Relaxed structures: PtAg4

In PtAg4, one Ag atom in 28 (next to 12 Ag) was replaced by Zn, Cd or Au. All runs used one cell of 35 atoms, in which the atoms and the lattice relaxed.

PtAg4 (R-3m), relaxed in r2SCAN:
{"group": "R-3m", "cell": {"a": 2.846, "c": 35.612}, "sites": [["Ag", "6c", 0, 0, 0.2006], ["Ag", "6c", 0, 0, 0.399], ["Pt", "3a", 0, 0, 0]]}

Zn substituting for Ag (next to 12 Ag) in PtAg4 (R-3m), 1 in 28, relaxed in r2SCAN:
{"group": "R3", "cell": {"a": 7.522, "c": 35.515}, "sites": [["Ag", "3a", 0, 0, 0.2003], ["Ag", "3a", 0, 0, 0.3994], ["Ag", "3a", 0, 0, 0.6011], ["Ag", "9b", 0.0468, 0.2378, 0.2675], ["Ag", "9b", 0.0473, 0.2362, 0.8665], ["Ag", "9b", 0.0491, 0.2384, 0.0658], ["Ag", "9b", 0.0506, 0.2416, 0.4661], ["Ag", "9b", 0.1421, 0.717, 0.7995], ["Ag", "9b", 0.1429, 0.7144, 0.6008], ["Ag", "9b", 0.1441, 0.7158, 0.2006], ["Ag", "9b", 0.1444, 0.7138, 0.3997], ["Pt", "3a", 0, 0, 0], ["Pt", "9b", 0.0476, 0.2381, 0.6668], ["Pt", "9b", 0.1422, 0.7135, 0.0001], ["Zn", "3a", 0, 0, 0.7989]]}

Zn substituting for Ag (next to 12 Ag) in PtAg4 (R-3m), 1 in 28, relaxed in PBEsol:
{"group": "R3", "cell": {"a": 7.452, "c": 35.103}, "sites": [["Ag", "3a", 0, 0, 0.2002], ["Ag", "3a", 0, 0, 0.3995], ["Ag", "3a", 0, 0, 0.6009], ["Ag", "9b", 0.0469, 0.2378, 0.2674], ["Ag", "9b", 0.0473, 0.2363, 0.8664], ["Ag", "9b", 0.0489, 0.2384, 0.066], ["Ag", "9b", 0.0502, 0.2413, 0.4662], ["Ag", "9b", 0.142, 0.7166, 0.7996], ["Ag", "9b", 0.1429, 0.7144, 0.6006], ["Ag", "9b", 0.1439, 0.7156, 0.2005], ["Ag", "9b", 0.1443, 0.7138, 0.3998], ["Pt", "3a", 0, 0, 0], ["Pt", "9b", 0.0476, 0.2381, 0.6668], ["Pt", "9b", 0.1424, 0.7136, 0.0001], ["Zn", "3a", 0, 0, 0.7991]]}

Cd substituting for Ag (next to 12 Ag) in PtAg4 (R-3m), 1 in 28, relaxed in r2SCAN:
{"group": "R3", "cell": {"a": 7.544, "c": 35.63}, "sites": [["Ag", "3a", 0, 0, 0.3991], ["Ag", "3a", 0, 0, 0.6011], ["Ag", "3a", 0, 0, 0.7993], ["Ag", "9b", 0.0465, 0.8097, 0.8672], ["Ag", "9b", 0.0474, 0.8094, 0.466], ["Ag", "9b", 0.0477, 0.8096, 0.0656], ["Ag", "9b", 0.0477, 0.8089, 0.268], ["Ag", "9b", 0.1421, 0.4277, 0.799], ["Ag", "9b", 0.1428, 0.4287, 0.6011], ["Ag", "9b", 0.1431, 0.4298, 0.2006], ["Ag", "9b", 0.1432, 0.4286, 0.399], ["Cd", "3a", 0, 0, 0.2006], ["Pt", "3a", 0, 0, 0], ["Pt", "9b", 0.0479, 0.8098, 0.6667], ["Pt", "9b", 0.1428, 0.4286, 0.0001]]}

Cd substituting for Ag (next to 12 Ag) in PtAg4 (R-3m), 1 in 28, relaxed in PBEsol:
{"group": "R3", "cell": {"a": 7.472, "c": 35.215}, "sites": [["Ag", "3a", 0, 0, 0.2006], ["Ag", "3a", 0, 0, 0.3991], ["Ag", "3a", 0, 0, 0.6008], ["Ag", "9b", 0.0466, 0.2369, 0.4662], ["Ag", "9b", 0.0474, 0.238, 0.0658], ["Ag", "9b", 0.0478, 0.239, 0.8676], ["Ag", "9b", 0.048, 0.2381, 0.2675], ["Ag", "9b", 0.1422, 0.7144, 0.3988], ["Ag", "9b", 0.1427, 0.714, 0.2006], ["Ag", "9b", 0.1429, 0.7143, 0.6009], ["Ag", "9b", 0.143, 0.7131, 0.7995], ["Cd", "3a", 0, 0, 0.7995], ["Pt", "3a", 0, 0, 0], ["Pt", "9b", 0.0476, 0.2381, 0.6666], ["Pt", "9b", 0.1432, 0.7146, 0.9999]]}

Au substituting for Ag (next to 12 Ag) in PtAg4 (R-3m), 1 in 28, relaxed in r2SCAN:
{"group": "R3", "cell": {"a": 7.534, "c": 35.61}, "sites": [["Ag", "3a", 0, 0, 0.3989], ["Ag", "3a", 0, 0, 0.601], ["Ag", "3a", 0, 0, 0.7993], ["Ag", "9b", 0.0475, 0.81, 0.8673], ["Ag", "9b", 0.0476, 0.8094, 0.0657], ["Ag", "9b", 0.0477, 0.8095, 0.2678], ["Ag", "9b", 0.0485, 0.8103, 0.4659], ["Ag", "9b", 0.1425, 0.4287, 0.399], ["Ag", "9b", 0.143, 0.4287, 0.7993], ["Ag", "9b", 0.1434, 0.4292, 0.2006], ["Ag", "9b", 0.1435, 0.4285, 0.6011], ["Au", "3a", 0, 0, 0.2007], ["Pt", "3a", 0, 0, 0.0001], ["Pt", "9b", 0.0473, 0.8092, 0.6667], ["Pt", "9b", 0.1428, 0.4284, 0]]}

Au substituting for Ag (next to 12 Ag) in PtAg4 (R-3m), 1 in 28, relaxed in PBEsol:
{"group": "R3", "cell": {"a": 7.463, "c": 35.18}, "sites": [["Ag", "3a", 0, 0, 0.3991], ["Ag", "3a", 0, 0, 0.6008], ["Ag", "3a", 0, 0, 0.7995], ["Ag", "9b", 0.0476, 0.81, 0.8672], ["Ag", "9b", 0.0476, 0.8094, 0.0658], ["Ag", "9b", 0.0477, 0.8094, 0.2676], ["Ag", "9b", 0.0483, 0.8101, 0.466], ["Ag", "9b", 0.1426, 0.4286, 0.3992], ["Ag", "9b", 0.143, 0.4287, 0.7995], ["Ag", "9b", 0.1433, 0.4291, 0.2005], ["Ag", "9b", 0.1434, 0.4286, 0.6009], ["Au", "3a", 0, 0, 0.2006], ["Pt", "3a", 0, 0, 0], ["Pt", "9b", 0.0474, 0.8093, "2/3"], ["Pt", "9b", 0.1428, 0.4285, 0]]}
